Relaxed structures: MgZnSi2As4

The amount of Ga in MgZnSi2As4 was varied, by putting it in place of one Si atom (site 1 of 2) in cells of 32 and 16 atoms. In each cell the atoms and the lattice relaxed.

MgZnSi2As4 (I-4), relaxed in r2SCAN (VASP):
{"group": "I-4", "cell": {"a": 5.741, "c": 10.894}, "sites": [["As", "8g", 0.2256, 0.2573, 0.3781], ["Mg", "2d", 0, 0.5, 0.75], ["Si", "2b", 0, 0, 0.5], ["Si", "2c", 0, 0.5, 0.25], ["Zn", "2a", 0, 0, 0]]}

Ga substituting for Si (site 1 of 2) in MgZnSi2As4 (I-4), 12.5% Ga, relaxed in r2SCAN (VASP):
{"group": "I-4", "cell": {"a": 8.078, "c": 22.157}, "sites": [["As", "8g", 0.0079, 0.2616, 0.6823], ["As", "8g", 0.0079, 0.2654, 0.1861], ["As", "8g", 0.0083, 0.7612, 0.4384], ["As", "8g", 0.0084, 0.7686, 0.9348], ["Ga", "2d", 0, 0.5, 0.75], ["Mg", "4e", 0, 0, 0.2509], ["Mg", "4f", 0, 0.5, 0.504], ["Si", "2a", 0, 0, 0], ["Si", "2b", 0, 0, 0.5], ["Si", "2c", 0, 0.5, 0.25], ["Si", "8g", 0.2463, 0.7494, 0.3756], ["Zn", "8g", 0.2457, 0.2506, 0.3761]]}

Ga substituting for Si (site 1 of 2) in MgZnSi2As4 (I-4), 12.5% Ga, relaxed in PBEsol (VASP):
{"group": "I-4", "cell": {"a": 8.067, "c": 22.163}, "sites": [["As", "8g", 0.0064, 0.2623, 0.6821], ["As", "8g", 0.0067, 0.769, 0.9342], ["As", "8g", 0.0068, 0.2651, 0.1859], ["As", "8g", 0.0075, 0.7604, 0.4384], ["Ga", "2d", 0, 0.5, 0.75], ["Mg", "4e", 0, 0, 0.2512], ["Mg", "4f", 0, 0.5, 0.5047], ["Si", "2a", 0, 0, 0], ["Si", "2b", 0, 0, 0.5], ["Si", "2c", 0, 0.5, 0.25], ["Si", "8g", 0.2464, 0.7491, 0.3756], ["Zn", "8g", 0.2447, 0.2511, 0.376]]}

Ga substituting for Si (site 1 of 2) in MgZnSi2As4 (I-4), 25% Ga, relaxed in r2SCAN (VASP):
16
Lattice="2.8796 2.8597 -5.5474 -2.8796 -2.8597 -5.5474 -5.7324 5.6928 0" pbc="T T T"
Mg -5.739 2.84 -8.307
Ga -2.86 5.699 -8.28
As -1.475 1.3 -6.93
As -4.301 4.376 -6.84
Zn -2.878 -2.846 -5.551
Zn -2.868 2.832 -5.551
Si -5.712 -0.001 -5.541
Si -0.033 -0.012 -5.541
As -4.406 1.44 -4.226
As 1.299 1.467 -4.212
As -7.072 4.239 -4.226
As -1.286 4.239 -4.212
Mg -2.873 -0.007 -2.788
Si 0.007 2.853 -2.783
As -1.391 1.546 -1.382
As -4.298 4.164 -1.293

Ga substituting for Si (site 1 of 2) in MgZnSi2As4 (I-4), 25% Ga, relaxed in PBEsol (VASP):
16
Lattice="2.8764 2.856 -5.5497 -2.8764 -2.856 -5.5497 -5.7214 5.6806 0" pbc="T T T"
Mg -5.729 2.832 -8.307
Ga -2.853 5.688 -8.279
As -1.471 1.3 -6.931
As -4.276 4.353 -6.837
Zn -2.888 -2.833 -5.549
Si -5.708 0.001 -5.544
Si -0.029 -0.017 -5.544
Zn -2.849 2.817 -5.549
As -4.396 1.449 -4.233
As 1.305 1.469 -4.22
As -7.062 4.216 -4.233
As -1.289 4.227 -4.22
Mg -2.869 -0.008 -2.794
Si 0.008 2.848 -2.784
As -1.39 1.54 -1.381
As -4.306 4.167 -1.288
